Relaxed structures: Ti3Zn2O

In Ti3Zn2O, one Zn atom in 8 was replaced by Al, Cu or Ga. All runs used one cell of 24 atoms, in which the atoms and the lattice relaxed.

Ti3Zn2O (P4132), relaxed in PBEsol:
{"group": "P4_132", "cell": {"a": 6.748}, "sites": [["O", "4a", 0.125, 0.625, 0.875], ["Ti", "12d", 0.04, 0.875, 0.71], ["Zn", "8c", 0.0716, 0.0716, 0.0716]]}

Ti3Zn2O (P4132), relaxed in r2SCAN+rVV10:
{"group": "P4_132", "cell": {"a": 6.779}, "sites": [["O", "4a", 0.125, 0.625, 0.875], ["Ti", "12d", 0.0402, 0.875, 0.7098], ["Zn", "8c", 0.0722, 0.0722, 0.0722]]}

Ti3Zn2O (P4132), relaxed in HSE06:
{"group": "P4_132", "cell": {"a": 6.81}, "sites": [["O", "4a", 0.125, 0.625, 0.875], ["Ti", "12d", 0.0389, 0.875, 0.7111], ["Zn", "8c", 0.0727, 0.0727, 0.0727]]}

Ti3Zn2O (P4132), relaxed in HISS:
{"group": "P4_132", "cell": {"a": 6.792}, "sites": [["O", "4a", 0.125, 0.625, 0.875], ["Ti", "12d", 0.0392, 0.875, 0.7108], ["Zn", "8c", 0.0737, 0.0737, 0.0737]]}

Al substituting for Zn in Ti3Zn2O (P4132), 1 in 8, relaxed in r2SCAN:
{"group": "R3", "cell": {"a": 9.632, "c": 11.798}, "sites": [["Al", "3a", 0, 0, 0.0736], ["O", "3a", 0, 0, 0.3764], ["O", "9b", 0.0824, 0.4156, 0.5405], ["Ti", "9b", 0.0001, 0.415, 0.3745], ["Ti", "9b", 0.0003, 0.8353, 0.8758], ["Ti", "9b", 0.055, 0.1954, 0.485], ["Ti", "9b", 0.1943, 0.4722, 0.932], ["Zn", "3a", 0, 0, 0.6774], ["Zn", "9b", 0.046, 0.5961, 0.7742], ["Zn", "9b", 0.1188, 0.7368, 0.309]]}

Al substituting for Zn in Ti3Zn2O (P4132), 1 in 8, relaxed in PBEsol:
{"group": "R3", "cell": {"a": 9.561, "c": 11.711}, "sites": [["Al", "3a", 0, 0, 0.0728], ["O", "3a", 0, 0, 0.3761], ["O", "9b", 0.0826, 0.4159, 0.5407], ["Ti", "9b", 0.0002, 0.8351, 0.8754], ["Ti", "9b", 0.0005, 0.4152, 0.3744], ["Ti", "9b", 0.0551, 0.1953, 0.485], ["Ti", "9b", 0.1942, 0.472, 0.9321], ["Zn", "3a", 0, 0, 0.6781], ["Zn", "9b", 0.0455, 0.5951, 0.7741], ["Zn", "9b", 0.1192, 0.7378, 0.3093]]}

Al substituting for Zn in Ti3Zn2O (P4132), 1 in 8, relaxed in r2SCAN+rVV10:
{"group": "R3", "cell": {"a": 9.604, "c": 11.764}, "sites": [["Al", "3a", 0, 0, 0.0735], ["O", "3a", 0, 0, 0.3764], ["O", "9b", 0.0824, 0.4157, 0.5406], ["Ti", "9b", 0.0002, 0.4153, 0.3744], ["Ti", "9b", 0.0003, 0.8351, 0.8757], ["Ti", "9b", 0.055, 0.1953, 0.4851], ["Ti", "9b", 0.1943, 0.4722, 0.9319], ["Zn", "3a", 0, 0, 0.6775], ["Zn", "9b", 0.0459, 0.5959, 0.7742], ["Zn", "9b", 0.1189, 0.737, 0.3091]]}

Al substituting for Zn in Ti3Zn2O (P4132), 1 in 8, relaxed in HSE06:
{"group": "R3", "cell": {"a": 9.642, "c": 11.799}, "sites": [["Al", "3a", 0, 0, 0.0737], ["O", "3a", 0, 0, 0.3764], ["O", "9b", 0.0823, 0.4155, 0.5406], ["Ti", "9b", 0.0004, 0.8366, 0.8763], ["Ti", "9b", 0.0543, 0.196, 0.4842], ["Ti", "9b", 0.081, 0.334, 0.708], ["Ti", "9b", 0.1936, 0.4722, 0.9322], ["Zn", "3a", 0, 0, 0.6772], ["Zn", "9b", 0.0462, 0.5966, 0.7741], ["Zn", "9b", 0.1187, 0.7365, 0.3088]]}

Al substituting for Zn in Ti3Zn2O (P4132), 1 in 8, relaxed in HISS:
{"group": "R3", "cell": {"a": 9.616, "c": 11.764}, "sites": [["Al", "3a", 0, 0, 0.0747], ["O", "3a", 0, 0, 0.3765], ["O", "9b", 0.082, 0.4153, 0.5409], ["Ti", "9b", 0.0543, 0.1959, 0.4841], ["Ti", "9b", 0.0815, 0.3343, 0.7084], ["Ti", "9b", 0.1641, 0.164, 0.8765], ["Ti", "9b", 0.1941, 0.4723, 0.9315], ["Zn", "3a", 0, 0, 0.6762], ["Zn", "9b", 0.0467, 0.5979, 0.7744], ["Zn", "9b", 0.1181, 0.7352, 0.3084]]}

Cu substituting for Zn in Ti3Zn2O (P4132), 1 in 8, relaxed in r2SCAN:
{"group": "R3", "cell": {"a": 9.597, "c": 11.755}, "sites": [["Cu", "3a", 0, 0, 0.0724], ["O", "3a", 0, 0, 0.3748], ["O", "9b", 0.0838, 0.4169, 0.5409], ["Ti", "9b", 0.0017, 0.836, 0.8764], ["Ti", "9b", 0.0559, 0.1953, 0.4853], ["Ti", "9b", 0.084, 0.3377, 0.7083], ["Ti", "9b", 0.1938, 0.4728, 0.9307], ["Zn", "3a", 0, 0, 0.6782], ["Zn", "9b", 0.0499, 0.5969, 0.7738], ["Zn", "9b", 0.119, 0.7372, 0.3095]]}

Cu substituting for Zn in Ti3Zn2O (P4132), 1 in 8, relaxed in PBEsol:
{"group": "R3", "cell": {"a": 9.526, "c": 11.666}, "sites": [["Cu", "3a", 0, 0, 0.0715], ["O", "3a", 0, 0, 0.3747], ["O", "9b", 0.0837, 0.4169, 0.5411], ["Ti", "9b", 0.0011, 0.8357, 0.8764], ["Ti", "9b", 0.0557, 0.1951, 0.4853], ["Ti", "9b", 0.0837, 0.3371, 0.7084], ["Ti", "9b", 0.1935, 0.4727, 0.9306], ["Zn", "3a", 0, 0, 0.679], ["Zn", "9b", 0.0495, 0.5959, 0.7736], ["Zn", "9b", 0.1194, 0.7381, 0.3097]]}

Cu substituting for Zn in Ti3Zn2O (P4132), 1 in 8, relaxed in r2SCAN+rVV10:
{"group": "R3", "cell": {"a": 9.568, "c": 11.719}, "sites": [["Cu", "3a", 0, 0, 0.0723], ["O", "3a", 0, 0, 0.3748], ["O", "9b", 0.0838, 0.4169, 0.5408], ["Ti", "9b", 0.0016, 0.8358, 0.8765], ["Ti", "9b", 0.056, 0.1952, 0.4854], ["Ti", "9b", 0.0842, 0.3377, 0.7083], ["Ti", "9b", 0.1938, 0.0544, 0.2639], ["Zn", "3a", 0, 0, 0.6784], ["Zn", "9b", 0.0497, 0.5967, 0.7738], ["Zn", "9b", 0.1191, 0.7374, 0.3096]]}

Cu substituting for Zn in Ti3Zn2O (P4132), 1 in 8, relaxed in HSE06:
{"group": "R3", "cell": {"a": 9.611, "c": 11.773}, "sites": [["Cu", "3a", 0, 0, 0.0729], ["O", "3a", 0, 0, 0.375], ["O", "9b", 0.0842, 0.4171, 0.5406], ["Ti", "9b", 0.0027, 0.8374, 0.8761], ["Ti", "9b", 0.0558, 0.196, 0.4846], ["Ti", "9b", 0.0829, 0.3377, 0.7081], ["Ti", "9b", 0.1935, 0.4724, 0.9318], ["Zn", "3a", 0, 0, 0.6779], ["Zn", "9b", 0.0504, 0.5974, 0.7741], ["Zn", "9b", 0.1188, 0.7367, 0.3094]]}

Cu substituting for Zn in Ti3Zn2O (P4132), 1 in 8, relaxed in HISS:
{"group": "R3", "cell": {"a": 9.586, "c": 11.752}, "sites": [["Cu", "3a", 0, 0, 0.0743], ["O", "3a", 0, 0, 0.3749], ["O", "9b", 0.0839, 0.4171, 0.5406], ["Ti", "9b", 0.0029, 0.8375, 0.8755], ["Ti", "9b", 0.0564, 0.196, 0.4849], ["Ti", "9b", 0.0818, 0.336, 0.7076], ["Ti", "9b", 0.1943, 0.4717, 0.9327], ["Zn", "3a", 0, 0, 0.6766], ["Zn", "9b", 0.0514, 0.5989, 0.7744], ["Zn", "9b", 0.118, 0.7353, 0.309]]}

Ga substituting for Zn in Ti3Zn2O (P4132), 1 in 8, relaxed in r2SCAN:
{"group": "R3", "cell": {"a": 9.625, "c": 11.772}, "sites": [["Ga", "3a", 0, 0, 0.0727], ["O", "3a", 0, 0, 0.3753], ["O", "9b", 0.0831, 0.4163, 0.5414], ["Ti", "9b", 0.0001, 0.8353, 0.8758], ["Ti", "9b", 0.0001, 0.4151, 0.375], ["Ti", "9b", 0.0546, 0.1952, 0.4848], ["Ti", "9b", 0.1938, 0.4719, 0.9313], ["Zn", "3a", 0, 0, 0.6776], ["Zn", "9b", 0.0455, 0.5959, 0.7741], ["Zn", "9b", 0.1188, 0.7369, 0.3091]]}

Ga substituting for Zn in Ti3Zn2O (P4132), 1 in 8, relaxed in PBEsol:
{"group": "R3", "cell": {"a": 9.552, "c": 11.683}, "sites": [["Ga", "3a", 0, 0, 0.0721], ["O", "3a", 0, 0, 0.3753], ["O", "9b", 0.0832, 0.4164, 0.5413], ["Ti", "9b", 0.0001, 0.8353, 0.8757], ["Ti", "9b", 0.0001, 0.4151, 0.375], ["Ti", "9b", 0.0545, 0.1952, 0.4849], ["Ti", "9b", 0.1936, 0.4718, 0.9314], ["Zn", "3a", 0, 0, 0.6783], ["Zn", "9b", 0.045, 0.595, 0.7739], ["Zn", "9b", 0.1193, 0.7378, 0.3093]]}

Ga substituting for Zn in Ti3Zn2O (P4132), 1 in 8, relaxed in r2SCAN+rVV10:
{"group": "R3", "cell": {"a": 9.597, "c": 11.738}, "sites": [["Ga", "3a", 0, 0, 0.0726], ["O", "3a", 0, 0, 0.3753], ["O", "9b", 0.0832, 0.4164, 0.5414], ["Ti", "9b", 0.0001, 0.835, 0.8758], ["Ti", "9b", 0.0002, 0.4153, 0.375], ["Ti", "9b", 0.0545, 0.1951, 0.485], ["Ti", "9b", 0.1936, 0.4719, 0.9311], ["Zn", "3a", 0, 0, 0.6777], ["Zn", "9b", 0.0454, 0.5958, 0.774], ["Zn", "9b", 0.1189, 0.737, 0.3091]]}

Ga substituting for Zn in Ti3Zn2O (P4132), 1 in 8, relaxed in HSE06:
{"group": "R3", "cell": {"a": 9.635, "c": 11.78}, "sites": [["Ga", "3a", 0, 0, 0.0731], ["O", "3a", 0, 0, 0.3754], ["O", "9b", 0.083, 0.4162, 0.5412], ["Ti", "9b", 0.0003, 0.8367, 0.8764], ["Ti", "9b", 0.0539, 0.1957, 0.4841], ["Ti", "9b", 0.0811, 0.3342, 0.7085], ["Ti", "9b", 0.193, 0.4718, 0.9315], ["Zn", "3a", 0, 0, 0.6773], ["Zn", "9b", 0.0457, 0.5964, 0.7741], ["Zn", "9b", 0.1188, 0.7365, 0.309]]}

Ga substituting for Zn in Ti3Zn2O (P4132), 1 in 8, relaxed in HISS:
{"group": "R3", "cell": {"a": 9.61, "c": 11.742}, "sites": [["Ga", "3a", 0, 0, 0.0739], ["O", "3a", 0, 0, 0.3753], ["O", "9b", 0.0828, 0.4162, 0.5414], ["Ti", "9b", 0.0539, 0.1956, 0.4843], ["Ti", "9b", 0.0817, 0.3345, 0.7087], ["Ti", "9b", 0.1639, 0.1637, 0.8766], ["Ti", "9b", 0.1933, 0.472, 0.9307], ["Zn", "3a", 0, 0, 0.6765], ["Zn", "9b", 0.0465, 0.5976, 0.7743], ["Zn", "9b", 0.1182, 0.7354, 0.3087]]}
